Relaxed structures: Co2VSi2

In Co2VSi2, a fraction x of the Si atoms was replaced by Ge. Every composition used one cell of 10 atoms with 4 of these sites, and the atoms and the lattice relaxed.

Co4V2Si3Ge (Amm2), spin-polarized, relaxed in PBEsol (doubtful):
{"group": "Amm2", "cell": {"a": 5.039, "b": 5.036, "c": 9.751}, "sites": [["Co", "8f", 0.2533, 0.2498, 0.7465], ["Ge", "2a", 0, 0, 0.3869], ["Si", "2a", 0, 0, 0.6216], ["Si", "2b", 0.5, 0, 0.114], ["Si", "2b", 0.5, 0, 0.8808], ["V", "2a", 0, 0, 0.0034], ["V", "2b", 0.5, 0, 0.5074]]}

Co2VSiGe (Cmcm), spin-polarized, relaxed in PBEsol:
{"group": "Cmcm", "cell": {"a": 5.055, "b": 9.871, "c": 5.048}, "sites": [["Co", "8e", 0.2488, 0, 0], ["Ge", "4c", 0, 0.3602, 0.25], ["Si", "4c", 0, 0.127, 0.25], ["V", "4c", 0, 0.2452, 0.75]]}

Co2VSiGe (Cmcm), spin-polarized, relaxed in HSE06 (doubtful):
{"group": "Cmcm", "cell": {"a": 5.238, "b": 10.072, "c": 5.073}, "sites": [["Co", "8e", 0.2497, 0.5, 0], ["Ge", "4c", 0, 0.3585, 0.25], ["Si", "4c", 0, 0.1249, 0.25], ["V", "4c", 0, 0.2505, 0.75]]}

Co4V2SiGe3 (Amm2), spin-polarized, relaxed in PBEsol (doubtful):
{"group": "Amm2", "cell": {"a": 5.116, "b": 5.105, "c": 9.967}, "sites": [["Co", "8f", 0.2545, 0.2494, 0.246], ["Ge", "2a", 0, 0, 0.3795], ["Ge", "2a", 0, 0, 0.6149], ["Ge", "2b", 0.5, 0, 0.8872], ["Si", "2b", 0.5, 0, 0.1204], ["V", "2a", 0, 0, 0.0097], ["V", "2b", 0.5, 0, 0.5044]]}

Co2VGe2 (I4/mmm), spin-polarized, relaxed in r2SCAN:
{"group": "I4/mmm", "cell": {"a": 3.711, "c": 10.047}, "sites": [["Co", "4d", 0, 0.5, 0.25], ["Ge", "4e", 0, 0, 0.3793], ["V", "2a", 0, 0, 0]]}

Co2VGe2 (I4/mmm), spin-polarized, relaxed in PBEsol:
{"group": "I4/mmm", "cell": {"a": 3.608, "c": 10.118}, "sites": [["Co", "4d", 0, 0.5, 0.25], ["Ge", "4e", 0, 0, 0.3837], ["V", "2a", 0, 0, 0]]}

Co2VGe2 (I4/mmm), spin-polarized, relaxed in HSE06 (doubtful: the cells may be in different spin or electronic states, so their differences needn't come from the stated change):
{"group": "I4/mmm", "cell": {"a": 3.778, "c": 9.77}, "sites": [["Co", "4d", 0, 0.5, 0.25], ["Ge", "4e", 0, 0, 0.3753], ["V", "2a", 0, 0, 0]]}
